Computed properties of Cs2Ag4Cl4IBr (Pm)

Cs2Ag4Cl4IBr was modelled from CsAg2Cl2I (P21/m; itself made from CsCu2Cl2I by substitution) by replacing 50% of the I by Br in an ordered pattern.

PBEsol: plane-wave DFT (our DFT code), gave the structure
HSE06: hybrid DFT (VASP), at the PBEsol geometry
PET-OMat-S: machine-learned potential, relaxed for itself

Computing times, on virtual CPUs of a shared Intel Xeon (Granite Rapids) server
Method | k-points | One run
PBEsol (our DFT code) | 4×4×3 | 3.7 min on 1 CPU
r2SCAN (VASP) | 4×4×3 | not given
HSE06 (VASP) | 2×3×2 | not given
PET-OMat-S | n/a | under 1 s on 1 CPU
One run is the wall time to compute the 12-atom cell from scratch, at fixed geometry with those k-points, plus any analysis of its bands, orbitals and charges, which differs between methods.

Spin-orbit coupling is left out of the properties listed below, though the crystal holds I. The formation energy's elemental references include the Br2 molecule and the I2 molecule.

data_Cs2Ag4Cl4IBr
_symmetry_space_group_name_H-M 'Pm'
_symmetry_Int_Tables_number 6
_cell_length_a 7.739
_cell_length_b 5.754
_cell_length_c 8.815
_cell_angle_alpha 90
_cell_angle_beta 108.39
_cell_angle_gamma 90
loop_
_atom_site_label
_atom_site_fract_x
_atom_site_fract_y
_atom_site_fract_z
Cl1 0.1344 0 0.4045
Cl2 0.5961 0 0.7254
Cl3 0.8787 0.5 0.5958
Cl4 0.4067 0.5 0.2662
Ag1 0.1153 0.2526 0.1615
Ag2 0.8827 0.2523 0.8389
Br1 0.2 0 0.9227
I1 0.7814 0.5 0.0807
Cs1 0.3316 0.5 0.6375
Cs2 0.6752 0 0.3664

Cs has 6 Cl at 3.41 to 3.58 Å.

Property | Method and value
Band gap (eV) | PBEsol gives 2.08, HSE06 gives 3.43
Formation energy (eV/atom) | PBEsol gives −0.967, PET-OMat-S gives −1.062
Volume per atom (Å³) | PBEsol gives 31.04, PET-OMat-S gives 35.58
Bulk modulus (GPa) | PBEsol gives 10
Harmonic-mean electron mass (m_e) | PBEsol gives 0.447
Long-wavelength refractive index | PBEsol gives 1.89

In PBEsol the gap is direct; the valence edge is mainly Ag d and I p.

At 0 K, PBEsol finds a vibration that is very soft or unstable.